Crystal record: Cs4Ti2S5 (Cm)

Cs4Ti2S5 was modelled from Cs4V2S5 (Cm; itself made from Cs4Sb2O5 by substitution) by replacing V by Ti.

Method
We optimised the atoms and lattice with plane-wave PBEsol in our DFT code, keeping the symmetry. For comparison we relaxed it with the machine-learned potential PET-OMat-S.

Computing times, on virtual CPUs of a shared Intel Xeon (Granite Rapids) server
Method | k-points | One run
PBEsol (our DFT code) | 5×5×4 | 2.1 min on 8 CPUs
PET-OMat-S | n/a | under 1 s on 1 CPU
One run is the wall time to compute the 11-atom cell from scratch, at fixed geometry with those k-points, plus any analysis of its bands, orbitals and charges, which differs between methods.

An atom moved by 1.8 Å as the cell relaxed, so its bonds may not be those that it was built with. The cell's proportions changed by 29% as it relaxed. A machine-learned potential finds that this structure, once disturbed, distorts and gains at least 39 meV per atom. The formation energy's elemental references include the S8 molecule. The spins were started parallel, and another order may lie lower.

Structure
The crystal is monoclinic, Cm (No. 8), with a = 12.064 Å, b = 8.151 Å, c = 9.294 Å, β = 108.5°. Its sites are S 4b (0.0420, 0.273, 0.781), 4b (0.3823, 0.224, 0.193), 2a (0.6448, 0, 0.471); Ti 2a (0.5533, 0, 0.656), 2a (0.4494, 0, 0.326); Cs 2a (0.0698, 0, 0.089), 2a (0.9327, 0, 0.499), 2a (0.6612, 0, 0.102), 2a (0.2972, 0, 0.839).

Properties
Band gap (eV): PBEsol gives 0.53
Formation energy (eV/atom): PBEsol gives −1.157, PET-OMat-S gives −1.180
Volume per atom (Å³): PBEsol gives 39.40, PET-OMat-S gives 42.81

In PBEsol the gap is nearly direct; the valence edge is mainly Ti d; the conduction edge is mainly Ti d. In VASP, PBEsol gives a band gap of 0.33 eV. Local-orbital LDA in the program CP2K has no result, as it didn't converge within the allowed steps. r2SCAN in our DFT code has no result, as its electronic state failed the program's own checks.

Stability
At 0 K, PET-OMat-S finds it unstable against strain.